Relaxed structures: Sr2ZrO4

Biaxial strain was applied to Sr2ZrO4 in the (001) plane. Positive strain is tensile. The atoms and the rest of the lattice relaxed, so that the only stress is the imposed one.

Sr2ZrO4 (I4/mmm), unstable to distortion according to a learned potential, relaxed in BLYP (SIESTA):
{"group": "I4/mmm", "cell": {"a": 4.192, "c": 13.017}, "sites": [["O", "4c", 0, 0.5, 0], ["O", "4e", 0, 0, 0.1646], ["Sr", "4e", 0, 0, 0.3523], ["Zr", "2a", 0, 0, 0]]}

Sr2ZrO4 (I4/mmm), -1.5% biaxial strain in the (001) plane, relaxed in r2SCAN (VASP):
{"group": "I4/mmm", "cell": {"a": 4.061, "c": 12.903}, "sites": [["O", "4c", 0, 0.5, 0], ["O", "4e", 0, 0, 0.1647], ["Sr", "4e", 0, 0, 0.3518], ["Zr", "2a", 0, 0, 0]]}

Sr2ZrO4 (I4/mmm), -1.5% biaxial strain in the (001) plane, relaxed in PBEsol (GPAW):
{"group": "I4/mmm", "cell": {"a": 4.036, "c": 12.794}, "sites": [["O", "4c", 0, 0.5, 0], ["O", "4e", 0, 0, 0.165], ["Sr", "4e", 0, 0, 0.3521], ["Zr", "2a", 0, 0, 0]]}

Sr2ZrO4 (I4/mmm), -1.5% biaxial strain in the (001) plane, relaxed in BLYP (SIESTA):
{"group": "I4/mmm", "cell": {"a": 4.129, "c": 13.145}, "sites": [["O", "4c", 0, 0.5, 0], ["O", "4e", 0, 0, 0.1643], ["Sr", "4e", 0, 0, 0.3512], ["Zr", "2a", 0, 0, 0]]}

Sr2ZrO4 (I4/mmm), -3% biaxial strain in the (001) plane, relaxed in r2SCAN (VASP):
{"group": "I4/mmm", "cell": {"a": 3.999, "c": 13.03}, "sites": [["O", "4c", 0, 0.5, 0], ["O", "4e", 0, 0, 0.1645], ["Sr", "4e", 0, 0, 0.3507], ["Zr", "2a", 0, 0, 0]]}

Sr2ZrO4 (I4/mmm), -3% biaxial strain in the (001) plane, relaxed in PBEsol (GPAW):
{"group": "I4/mmm", "cell": {"a": 3.975, "c": 12.92}, "sites": [["O", "4c", 0, 0.5, 0], ["O", "4e", 0, 0, 0.1647], ["Sr", "4e", 0, 0, 0.351], ["Zr", "2a", 0, 0, 0]]}

Sr2ZrO4 (I4/mmm), -3% biaxial strain in the (001) plane, relaxed in BLYP (SIESTA):
{"group": "I4/mmm", "cell": {"a": 4.066, "c": 13.278}, "sites": [["O", "4c", 0, 0.5, 0], ["O", "4e", 0, 0, 0.1641], ["Sr", "4e", 0, 0, 0.3501], ["Zr", "2a", 0, 0, 0]]}

Sr2ZrO4 (I4/mmm), -4.5% biaxial strain in the (001) plane, relaxed in r2SCAN (VASP):
{"group": "I4/mmm", "cell": {"a": 3.937, "c": 13.162}, "sites": [["O", "4c", 0, 0.5, 0], ["O", "4e", 0, 0, 0.1642], ["Sr", "4e", 0, 0, 0.3496], ["Zr", "2a", 0, 0, 0]]}

Sr2ZrO4 (I4/mmm), -4.5% biaxial strain in the (001) plane, relaxed in PBEsol (GPAW):
{"group": "I4/mmm", "cell": {"a": 3.914, "c": 13.051}, "sites": [["O", "4c", 0, 0.5, 0], ["O", "4e", 0, 0, 0.1644], ["Sr", "4e", 0, 0, 0.3499], ["Zr", "2a", 0, 0, 0]]}

Sr2ZrO4 (I4/mmm), -4.5% biaxial strain in the (001) plane, relaxed in BLYP (SIESTA):
{"group": "I4/mmm", "cell": {"a": 4.003, "c": 13.416}, "sites": [["O", "4c", 0, 0.5, 0], ["O", "4e", 0, 0, 0.1639], ["Sr", "4e", 0, 0, 0.349], ["Zr", "2a", 0, 0, 0]]}

Sr2ZrO4 (I4/mmm), -4.5% biaxial strain in the (001) plane, other dimensions held, relaxed in r2SCAN (VASP):
{"group": "I4/mmm", "cell": {"a": 3.937, "c": 12.782}, "sites": [["O", "4c", 0, 0.5, 0], ["O", "4e", 0, 0, 0.1659], ["Sr", "4e", 0, 0, 0.351], ["Zr", "2a", 0, 0, 0]]}

Sr2ZrO4 (I4/mmm), -4.5% biaxial strain in the (001) plane, other dimensions held, relaxed in PBEsol (GPAW):
{"group": "I4/mmm", "cell": {"a": 3.914, "c": 12.676}, "sites": [["O", "4c", 0, 0.5, 0], ["O", "4e", 0, 0, 0.1661], ["Sr", "4e", 0, 0, 0.3513], ["Zr", "2a", 0, 0, 0]]}

Sr2ZrO4 (I4/mmm), -4.5% biaxial strain in the (001) plane, other dimensions held, relaxed in BLYP (SIESTA):
{"group": "I4/mmm", "cell": {"a": 4.003, "c": 13.016}, "sites": [["O", "4c", 0, 0.5, 0], ["O", "4e", 0, 0, 0.1655], ["Sr", "4e", 0, 0, 0.3503], ["Zr", "2a", 0, 0, 0]]}
